Relaxed structures: Pb2ZrTiO6

Biaxial strain was applied to Pb2ZrTiO6 in the (110) plane. Positive strain is tensile. The atoms and the rest of the lattice relaxed, so that the only stress is the imposed one.

Pb2ZrTiO6 (I4/m), -1% biaxial strain in the (110) plane, relaxed in PBEsol (VASP):
{"group": "C2/m", "cell": {"a": 7.917, "b": 8.038, "c": 5.648, "beta": 134.49}, "sites": [["O", "4g", 0, 0.2423, 0], ["O", "4i", 0.2011, 0, 0.9186], ["O", "4i", 0.2168, 0.5, 0.5149], ["Pb", "4h", 0, 0.2505, 0.5], ["Ti", "2a", 0, 0, 0], ["Zr", "2b", 0, 0.5, 0]]}

Pb2ZrTiO6 (I4/m), +1% biaxial strain in the (110) plane, relaxed in PBEsol (VASP):
{"group": "C2/m", "cell": {"a": 7.939, "b": 8.2, "c": 5.661, "beta": 134.49}, "sites": [["O", "4g", 0, 0.2429, 0], ["O", "4i", 0.2006, 0, 0.4849], ["O", "4i", 0.217, 0.5, 0.9173], ["Pb", "4h", 0, 0.2488, 0.5], ["Ti", "2a", 0, 0, 0], ["Zr", "2b", 0, 0.5, 0]]}

Pb2ZrTiO6 (I4/m), +2% biaxial strain in the (110) plane, relaxed in PBEsol (VASP):
{"group": "C2/m", "cell": {"a": 7.885, "b": 8.282, "c": 5.668, "beta": 133.98}, "sites": [["O", "4g", 0, 0.2433, 0], ["O", "4i", 0.1999, 0, 0.4857], ["O", "4i", 0.2177, 0.5, 0.9176], ["Pb", "4h", 0, 0.2466, 0.5], ["Ti", "2a", 0, 0, 0], ["Zr", "2b", 0, 0.5, 0]]}

Pb2ZrTiO6 (I4/m), +2% biaxial strain in the (110) plane, other dimensions held, relaxed in PBEsol (VASP):
{"group": "C2/m", "cell": {"a": 7.997, "b": 8.282, "c": 5.711, "beta": 134.43}, "sites": [["O", "4g", 0, 0.2432, 0], ["O", "4i", 0.203, 0, 0.9229], ["O", "4i", 0.2168, 0.5, 0.5147], ["Pb", "4h", 0, 0.2532, 0.5], ["Ti", "2a", 0, 0, 0], ["Zr", "2b", 0, 0.5, 0]]}
